Relaxed structures: InGa3AlP5

Films of InGa3AlP5 with (010) faces were cut to different thicknesses. Each has the bulk's composition, and bare surfaces. Indices refer to the conventional cell of the ordered crystal (Cm). The in-plane lattice was held at the bulk's, and all atoms relaxed.

InGa3AlP5 (Cm), relaxed in HSE06:
{"group": "Cm", "cell": {"a": 20.403, "b": 3.923, "c": 5.557, "beta": 105.79}, "sites": [["Al", "2a", 0.3975, 0, 0.3987], ["Ga", "2a", 0.2033, 0, 0.203], ["Ga", "2a", 0.3025, 0.5, 0.8041], ["Ga", "2a", 0.4968, 0.5, 0.9961], ["In", "2a", 0.1, 0.5, 0.6], ["P", "2a", 0.1, 0, 0.3186], ["P", "2a", 0.2064, 0.5, 0.9648], ["P", "2a", 0.3002, 0, 0.5563], ["P", "2a", 0.3999, 0.5, 0.1569], ["P", "2a", 0.4934, 0, 0.7513]]}

InGa3AlP5 (Cm), relaxed in PBEsol:
{"group": "Cm", "cell": {"a": 20.32, "b": 3.908, "c": 5.536, "beta": 105.79}, "sites": [["Al", "2a", 0.3973, 0, 0.3981], ["Ga", "2a", 0.2033, 0, 0.2031], ["Ga", "2a", 0.3025, 0.5, 0.8039], ["Ga", "2a", 0.4969, 0.5, 0.9961], ["In", "2a", 0.1002, 0.5, 0.6006], ["P", "2a", 0.1, 0, 0.318], ["P", "2a", 0.2067, 0.5, 0.9658], ["P", "2a", 0.2998, 0, 0.5568], ["P", "2a", 0.4, 0.5, 0.1557], ["P", "2a", 0.4934, 0, 0.7519]]}

InGa3AlP5 (Cm), relaxed in r2SCAN+D4:
{"group": "Cm", "cell": {"a": 20.308, "b": 3.903, "c": 5.532, "beta": 105.78}, "sites": [["Al", "2a", 0.3973, 0, 0.3983], ["Ga", "2a", 0.2033, 0, 0.2032], ["Ga", "2a", 0.3025, 0.5, 0.8041], ["Ga", "2a", 0.4968, 0.5, 0.9961], ["In", "2a", 0.1001, 0.5, 0.6006], ["P", "2a", 0.1, 0, 0.3172], ["P", "2a", 0.2068, 0.5, 0.9659], ["P", "2a", 0.2999, 0, 0.5567], ["P", "2a", 0.4, 0.5, 0.1562], ["P", "2a", 0.4932, 0, 0.7516]]}

The (010) surface of InGa3AlP5 (Cm), 3.9 Å film, relaxed in HSE06:
20
Lattice="19.6331 0.0003 0 -0.0019 5.5572 0 0 0 14.954" pbc="T T F"
P 0.142 4 6.157
P 15.558 4.004 6.156
P 7.855 3.79 6.408
P 3.989 3.995 6.414
P 11.716 3.998 6.411
In 17.665 2.978 7.042
Al 2.006 3.026 7.141
Ga 13.695 3.018 7.139
Ga 5.871 2.961 7.315
Ga 9.84 2.964 7.324
Ga 0.024 0.185 7.63
Ga 15.688 0.182 7.639
Ga 3.879 0.239 7.815
Al 11.824 0.248 7.813
In 7.85 0.199 7.912
P 17.673 1.012 8.546
P 1.9 1.219 8.543
P 13.807 1.217 8.54
P 5.742 1.225 8.798
P 9.96 1.222 8.797

The (010) surface of InGa3AlP5 (Cm), 3.9 Å film, relaxed in PBEsol:
20
Lattice="19.553 0 0 -0.002 5.536 0 0 0 14.954" pbc="T T F"
P 0.139 3.983 6.145
P 15.491 3.986 6.147
P 7.825 3.765 6.395
P 3.981 3.982 6.404
P 11.665 3.971 6.394
In 17.591 2.971 7.065
Al 1.999 3.021 7.16
Ga 13.638 3.012 7.151
Ga 5.85 2.954 7.329
Ga 9.799 2.955 7.337
Ga 0.023 0.187 7.617
Ga 15.627 0.186 7.625
Ga 3.863 0.244 7.803
Al 11.776 0.253 7.794
In 7.815 0.203 7.889
P 17.602 0.997 8.559
P 1.889 1.203 8.56
P 13.759 1.214 8.55
P 5.716 1.218 8.807
P 9.916 1.215 8.809

The (010) surface of InGa3AlP5 (Cm), 3.9 Å film, relaxed in r2SCAN:
20
Lattice="19.6119 -0.0007 0 -0.0022 5.5522 0 0 0 14.954" pbc="T T F"
P 0.142 3.999 6.158
P 15.535 4.002 6.159
P 7.848 3.776 6.407
P 3.993 3.995 6.424
P 11.7 3.99 6.421
In 17.643 2.974 7.048
Al 2.006 3.026 7.139
Ga 13.678 3.018 7.139
Ga 5.868 2.958 7.318
Ga 9.828 2.959 7.328
Ga 0.023 0.184 7.626
Ga 15.675 0.181 7.636
Ga 3.873 0.242 7.815
Al 11.813 0.25 7.815
In 7.838 0.198 7.906
P 17.655 0.999 8.547
P 1.895 1.214 8.533
P 13.8 1.219 8.53
P 5.73 1.227 8.795
P 9.949 1.223 8.796

The (010) surface of InGa3AlP5 (Cm), 3.9 Å film, relaxed in r2SCAN+D4:
20
Lattice="19.542 -0.0008 0 -0.0022 5.5324 0 0 0 14.954" pbc="T T F"
P 0.141 3.987 6.145
P 15.479 3.989 6.149
P 7.821 3.761 6.401
P 3.98 3.984 6.415
P 11.657 3.979 6.415
In 17.58 2.96 7.044
Al 1.998 3.015 7.134
Ga 13.63 3.006 7.137
Ga 5.846 2.945 7.318
Ga 9.793 2.947 7.33
Ga 0.023 0.181 7.624
Ga 15.618 0.178 7.636
Ga 3.86 0.241 7.817
Al 11.77 0.249 7.82
In 7.81 0.194 7.91
P 1.887 1.213 8.539
P 13.752 1.217 8.539
P 17.593 0.995 8.553
P 5.709 1.224 8.805
P 9.913 1.22 8.809

The (010) surface of InGa3AlP5 (Cm), 5.9 Å film, relaxed in HSE06:
30
Lattice="19.6331 0.0003 0 -0.0019 5.5572 0 0 0 16.908" pbc="T T F"
P 7.852 4.02 6.186
P 0.15 4.226 6.304
P 3.965 4.19 6.343
P 15.554 4.227 6.302
P 11.74 4.188 6.356
In 17.669 2.944 6.745
Ga 5.885 2.971 6.84
Ga 9.816 2.975 6.85
Al 2.037 3.005 6.868
Ga 13.67 3.001 6.875
P 17.674 1.048 8.454
P 1.97 1.248 8.454
P 9.905 1.248 8.454
P 13.733 1.23 8.454
P 5.8 1.253 8.454
Ga 0.065 5.321 8.454
In 7.849 5.309 8.454
Ga 15.644 5.327 8.454
Ga 3.895 5.363 8.454
Al 11.799 5.361 8.454
Al 2.037 3.005 10.04
Ga 13.67 3.001 10.033
Ga 5.885 2.971 10.068
Ga 9.816 2.975 10.058
In 17.669 2.944 10.163
P 0.15 4.226 10.604
P 3.965 4.19 10.565
P 11.74 4.188 10.552
P 15.554 4.227 10.606
P 7.852 4.02 10.722

The (010) surface of InGa3AlP5 (Cm), 5.9 Å film, relaxed in PBEsol:
30
Lattice="19.553 0 0 -0.002 5.536 0 0 0 16.908" pbc="T T F"
P 7.821 4.006 6.174
P 0.147 4.229 6.295
P 3.96 4.189 6.339
P 11.69 4.173 6.347
P 15.484 4.226 6.295
In 17.594 2.94 6.763
Al 2.031 3.001 6.882
Ga 5.867 2.963 6.859
Ga 9.773 2.968 6.87
Ga 13.614 2.995 6.895
P 17.602 1.029 8.454
P 1.96 1.228 8.454
P 5.772 1.237 8.454
P 9.863 1.231 8.454
P 13.681 1.218 8.454
Ga 0.066 5.282 8.454
Ga 3.875 5.324 8.454
In 7.814 5.261 8.454
Al 11.756 5.317 8.454
Ga 15.578 5.289 8.454
Al 2.031 3.001 10.026
Ga 5.867 2.963 10.049
Ga 9.773 2.968 10.038
Ga 13.614 2.995 10.013
In 17.594 2.94 10.145
P 0.147 4.229 10.613
P 3.96 4.189 10.569
P 11.69 4.173 10.561
P 15.484 4.226 10.613
P 7.821 4.006 10.734

The (010) surface of InGa3AlP5 (Cm), 5.9 Å film, relaxed in r2SCAN:
30
Lattice="19.6119 -0.0007 0 -0.0022 5.5522 0 0 0 16.908" pbc="T T F"
P 7.845 4.007 6.182
P 0.152 4.226 6.305
P 3.97 4.188 6.348
P 15.528 4.227 6.303
P 11.724 4.179 6.358
In 17.646 2.941 6.743
Ga 5.883 2.97 6.843
Al 2.039 3.003 6.863
Ga 9.804 2.972 6.853
Ga 13.652 3 6.879
P 17.654 1.037 8.454
P 1.967 1.247 8.454
P 9.894 1.249 8.454
P 13.722 1.232 8.454
P 5.79 1.255 8.454
Ga 0.065 5.314 8.454
In 7.838 5.298 8.454
Ga 15.626 5.32 8.454
Ga 3.891 5.361 8.454
Al 11.788 5.357 8.454
Al 2.039 3.003 10.045
Ga 13.652 3 10.029
Ga 5.883 2.97 10.065
Ga 9.804 2.972 10.055
In 17.646 2.941 10.165
P 11.724 4.179 10.55
P 0.152 4.226 10.603
P 3.97 4.188 10.56
P 15.528 4.227 10.605
P 7.845 4.007 10.726

The (010) surface of InGa3AlP5 (Cm), 5.9 Å film, relaxed in r2SCAN+D4:
30
Lattice="19.542 -0.0008 0 -0.0022 5.5324 0 0 0 16.908" pbc="T T F"
P 7.817 3.996 6.179
P 0.15 4.217 6.302
P 3.956 4.178 6.346
P 15.473 4.217 6.301
P 11.683 4.167 6.357
In 17.584 2.927 6.742
Ga 5.862 2.957 6.842
Al 2.031 2.991 6.861
Ga 9.769 2.959 6.853
Ga 13.604 2.987 6.878
P 17.592 1.033 8.454
P 1.96 1.243 8.454
P 5.77 1.25 8.454
P 9.859 1.243 8.454
P 13.674 1.227 8.454
Ga 0.065 5.293 8.454
Ga 3.876 5.339 8.454
In 7.81 5.273 8.454
Al 11.747 5.335 8.454
Ga 15.57 5.297 8.454
Al 2.031 2.991 10.047
Ga 13.604 2.987 10.03
Ga 5.862 2.957 10.066
Ga 9.769 2.959 10.055
In 17.584 2.927 10.166
P 0.15 4.217 10.606
P 3.956 4.178 10.562
P 11.683 4.167 10.551
P 15.473 4.217 10.607
P 7.817 3.996 10.729

The (010) surface of InGa3AlP5 (Cm), 7.8 Å film, relaxed in HSE06:
40
Lattice="19.6331 0.0003 0 -0.0019 5.5572 0 0 0 18.862" pbc="T T F"
P 7.852 3.993 6.224
P 0.171 4.232 6.228
P 15.53 4.231 6.226
P 3.983 4.201 6.37
P 11.724 4.191 6.368
In 17.668 3.032 6.778
Ga 5.885 3.012 6.992
Ga 9.818 3.012 6.997
Al 2.04 3.067 6.955
Ga 13.665 3.05 6.95
Ga 0.058 5.424 8.27
Ga 15.646 5.426 8.271
P 17.671 1.111 8.385
Ga 3.894 5.449 8.384
In 7.852 5.396 8.362
Al 11.805 5.438 8.371
P 1.964 1.302 8.483
P 13.735 1.288 8.475
P 5.793 1.308 8.574
P 9.92 1.304 8.572
P 0.102 4.083 10.29
P 15.608 4.087 10.287
P 3.918 4.066 10.387
P 11.78 4.08 10.379
In 17.669 2.617 10.5
Al 1.989 2.659 10.491
Ga 13.712 2.67 10.478
P 7.853 3.89 10.477
Ga 5.831 2.647 10.591
Ga 9.875 2.646 10.592
Ga 0.003 0.233 11.865
Ga 15.702 0.233 11.87
Ga 3.849 0.272 11.912
Al 11.858 0.289 11.907
In 7.853 0.253 12.084
P 1.908 1.412 12.494
P 13.8 1.423 12.492
P 17.67 1.215 12.638
P 5.714 1.453 12.636
P 9.989 1.454 12.634

The (010) surface of InGa3AlP5 (Cm), 7.8 Å film, relaxed in PBEsol:
40
Lattice="19.553 0 0 -0.002 5.536 0 0 0 18.862" pbc="T T F"
P 7.821 3.983 6.22
P 0.169 4.23 6.226
P 15.461 4.226 6.228
P 3.976 4.201 6.372
P 11.675 4.173 6.357
In 17.594 3.031 6.81
Ga 5.865 3.01 7.015
Ga 9.775 3.008 7.018
Ga 13.609 3.044 6.973
Al 2.034 3.065 6.982
Ga 0.057 5.393 8.276
Ga 15.582 5.397 8.277
P 17.599 1.094 8.392
Ga 3.878 5.421 8.392
In 7.817 5.365 8.368
Al 11.759 5.404 8.369
P 1.954 1.283 8.493
P 13.684 1.278 8.482
P 5.765 1.3 8.581
P 9.88 1.295 8.578
P 0.102 4.063 10.284
P 15.54 4.068 10.281
P 3.907 4.046 10.38
P 11.73 4.051 10.369
Al 1.984 2.636 10.493
In 17.595 2.597 10.494
Ga 13.655 2.653 10.47
P 7.822 3.862 10.47
Ga 5.806 2.629 10.585
Ga 9.834 2.625 10.586
Ga 0 0.24 11.844
Ga 15.642 0.242 11.847
Ga 3.833 0.276 11.889
Al 11.812 0.297 11.88
In 7.819 0.263 12.052
P 1.899 1.405 12.505
P 13.753 1.433 12.49
P 17.598 1.215 12.642
P 5.685 1.458 12.634
P 9.947 1.462 12.636

The (010) surface of InGa3AlP5 (Cm), 7.8 Å film, relaxed in r2SCAN:
40
Lattice="19.6119 -0.0007 0 -0.0022 5.5522 0 0 0 18.862" pbc="T T F"
P 7.845 3.982 6.223
P 0.172 4.235 6.231
P 15.504 4.234 6.232
P 3.987 4.201 6.38
P 11.708 4.181 6.375
In 17.646 3.03 6.778
Al 2.042 3.063 6.946
Ga 5.882 3.009 6.994
Ga 9.805 3.007 7
Ga 13.648 3.048 6.952
Ga 0.058 5.418 8.273
Ga 15.629 5.42 8.276
P 17.652 1.101 8.381
Ga 3.889 5.445 8.39
In 7.841 5.387 8.364
Al 11.793 5.433 8.375
P 1.962 1.3 8.477
P 13.724 1.289 8.472
P 5.782 1.309 8.572
P 9.91 1.305 8.572
P 0.103 4.081 10.29
P 15.587 4.085 10.29
P 3.917 4.065 10.39
P 11.767 4.075 10.385
In 17.648 2.61 10.498
Al 1.989 2.657 10.487
Ga 13.696 2.669 10.472
P 7.845 3.878 10.481
Ga 5.824 2.644 10.586
Ga 9.865 2.642 10.589
Ga 0 0.232 11.862
Ga 15.689 0.233 11.867
Ga 3.843 0.272 11.91
Al 11.849 0.286 11.916
In 7.841 0.254 12.084
P 1.903 1.405 12.487
P 13.794 1.425 12.482
P 17.652 1.205 12.639
P 5.699 1.458 12.63
P 9.979 1.458 12.631

The (010) surface of InGa3AlP5 (Cm), 7.8 Å film, relaxed in r2SCAN+D4:
40
Lattice="19.542 -0.0008 0 -0.0022 5.5324 0 0 0 18.862" pbc="T T F"
P 7.818 3.968 6.222
P 0.172 4.224 6.229
P 15.448 4.222 6.232
P 3.974 4.191 6.379
P 11.666 4.169 6.375
In 17.583 3.018 6.78
Al 2.034 3.052 6.946
Ga 5.861 2.997 6.998
Ga 9.771 2.995 7.005
Ga 13.6 3.036 6.956
Ga 0.058 5.397 8.272
Ga 15.573 5.399 8.277
P 17.589 1.097 8.386
Ga 3.874 5.424 8.39
In 7.813 5.365 8.363
Al 11.752 5.411 8.376
P 1.954 1.295 8.479
P 13.676 1.284 8.477
P 5.761 1.304 8.576
P 9.875 1.299 8.577
P 0.103 4.066 10.285
P 15.531 4.07 10.286
P 3.904 4.051 10.385
P 11.724 4.061 10.383
Al 1.982 2.645 10.486
In 17.585 2.598 10.499
Ga 13.646 2.657 10.472
P 7.817 3.864 10.476
Ga 5.803 2.633 10.585
Ga 9.83 2.63 10.59
Ga 0.001 0.23 11.857
Ga 15.633 0.231 11.864
Ga 3.83 0.27 11.906
Al 11.806 0.285 11.916
In 7.813 0.252 12.082
P 1.896 1.403 12.487
P 13.746 1.424 12.483
P 17.59 1.201 12.64
P 5.678 1.457 12.63
P 9.944 1.458 12.633
